Relaxed structures: WMoS3Se

One point defect at a time was put into WMoS3Se: S vacancy (site 2 of 3); S-on-Mo antisite; W-on-Mo antisite. The perfect cell has 24 atoms. Its lattice was held, and the atoms relaxed.

A neutral S-on-Mo antisite in WMoS3Se (P3m1), 24-atom cell, spin-polarized, relaxed in PBE+D3(BJ) (VASP):
{"group": "P3m1", "cell": {"a": 6.362, "c": 12.272}, "sites": [["Mo", "3d", 0.5006, 0.0011, 0.2525], ["S", "1a", 0, 0, 0.3188], ["S", "1a", 0, 0, 0.6179], ["S", "1a", 0, 0, 0.8724], ["S", "1b", "1/3", "2/3", 0.3754], ["S", "3d", 0.0002, 0.5001, 0.873], ["S", "3d", 0.0004, 0.5002, 0.618], ["S", "3d", 0.3518, 0.1759, 0.3871], ["Se", "1b", "1/3", "2/3", 0.1145], ["Se", "3d", 0.3366, 0.1683, 0.1093], ["W", "1b", "1/3", "2/3", 0.7454], ["W", "3d", 0.3337, 0.1668, 0.7453]]}

A neutral W-on-Mo antisite in WMoS3Se (P3m1), 24-atom cell, relaxed in PBE+D3(BJ) (VASP):
{"group": "P3m1", "cell": {"a": 6.362, "c": 12.272}, "sites": [["Mo", "3d", 0.0008, 0.5004, 0.2574], ["S", "1a", 0, 0, 0.6199], ["S", "1a", 0, 0, 0.875], ["S", "1b", "1/3", "2/3", 0.3831], ["S", "3d", 0, 0.5, 0.875], ["S", "3d", 0, 0.5, 0.6199], ["S", "3d", 0.3334, 0.1667, 0.3833], ["Se", "1b", "1/3", "2/3", 0.1167], ["Se", "3d", 0.3338, 0.1669, 0.1169], ["W", "1a", 0, 0, 0.258], ["W", "1b", "1/3", "2/3", 0.7475], ["W", "3d", 0.3334, 0.1667, 0.7475]]}
